Magnetic moments of Fe3SO6 (R3)

The starting structure is that of Ni3TeO6 (R3), with Ni replaced by Fe, and Te replaced by S.

Method
VASP relaxed the atoms and the lattice in PBE+U, with PBE PAW potentials (O, S, Fe_pv), a 520 eV cutoff, Gaussian smearing of 0.05 eV, U = 5.3 eV on Fe d and 5×5×5 k-points along the computed cell's own vectors. r2SCAN was run once at that geometry, with no U, from the same starting spins. The spins are collinear and spin–orbit coupling is left out, so no moment has an orbital part. An atom's moment is the part within a sphere round it, so the atoms' moments needn't add up to the cell's. In a test, such moments on V to Ni lay typically 0.2 to 0.4 μB from measured ordered moments. In a test, a search of spin orders like the one below ended with antiparallel spins for three in four known antiferromagnets, and with parallel ones for seven in eight ferromagnets.

Computing times, on virtual CPUs of a shared server
Method | k-points | Work | Runs | Total CPU time
PBE+U (VASP) | 5×5×5 | 1 cell of 10 atoms, relaxed | 7 | 27 min
r2SCAN (VASP) | 5×5×5 | 1 cell of 10 atoms, fixed geometry | 1 | 17 min
A total includes any relaxation, mostly from another method's geometry, and further runs for band edges, spin states, other properties or references, whose cells and meshes can differ.

A machine-learned potential finds that the relaxed structure, once disturbed, distorts and gains about 50 meV per atom or more. The PBE+U formation energy is against the pure elements, each relaxed by the same method but with no U on Fe. It includes the fitted corrections of Wang et al. (2021) that the Materials Project uses: −0.687 eV for each O and −2.256 eV for each Fe. In a test on known compounds, such values lay typically 0.05 eV per atom from measured enthalpies, and over 0.18 in one case of ten. It doesn't show whether the crystal is stable against other compounds.

Results
Property | Method and value
Net spin moment of the 10-atom cell | PBE+U gives 4.00 μB, r2SCAN gives 4.00 μB
Formation energy | PBE+U gives −1.443 eV/atom
Volume | PBE+U gives 12.47 Å³ per atom

In PBE+U the state given has antiparallel spins that don't cancel, and a gap at the computed k-points. Its spins started with sizes of 5 μB on Fe. The crystal was first relaxed from a start with parallel spins, and two other patterns of signs were then tried at that geometry. The lower lay 163 meV per atom of Fe below the first state, so it was relaxed in its turn and is the one given. The first had parallel spins, with a net moment of 14.00 μB for this cell. An order that wasn't tried may lie lower. The relaxation kept the symmetry of the atoms and their starting spins. Any distortions of under 0.02 Å were then averaged out.

Structure
The crystal is trigonal (R3). Its 10-atom cell in POSCAR format:
Fe3SO6
1.0
2.6815 1.5482 5.0065
-2.6815 1.5482 5.0065
0 -3.0963 5.0065
O S Fe
6 1 3
Direct
0.8317 0.6249 0.1916
0.1916 0.8317 0.6249
0.6249 0.1916 0.8317
0.6569 0.135 0.3393
0.135 0.3393 0.6569
0.3393 0.6569 0.135
0.3264 0.3264 0.3264
0.9608 0.9608 0.9608
0.7888 0.7888 0.7888
0.5131 0.5131 0.5131

Spin moments in μB, in the same order of atoms:
PBE+U: 0.00 0.00 0.00 0.02 0.02 0.02 0.01 4.19 3.72 −4.11
r2SCAN: 0.03 0.03 0.03 0.03 0.03 0.03 0.01 3.89 3.69 −3.86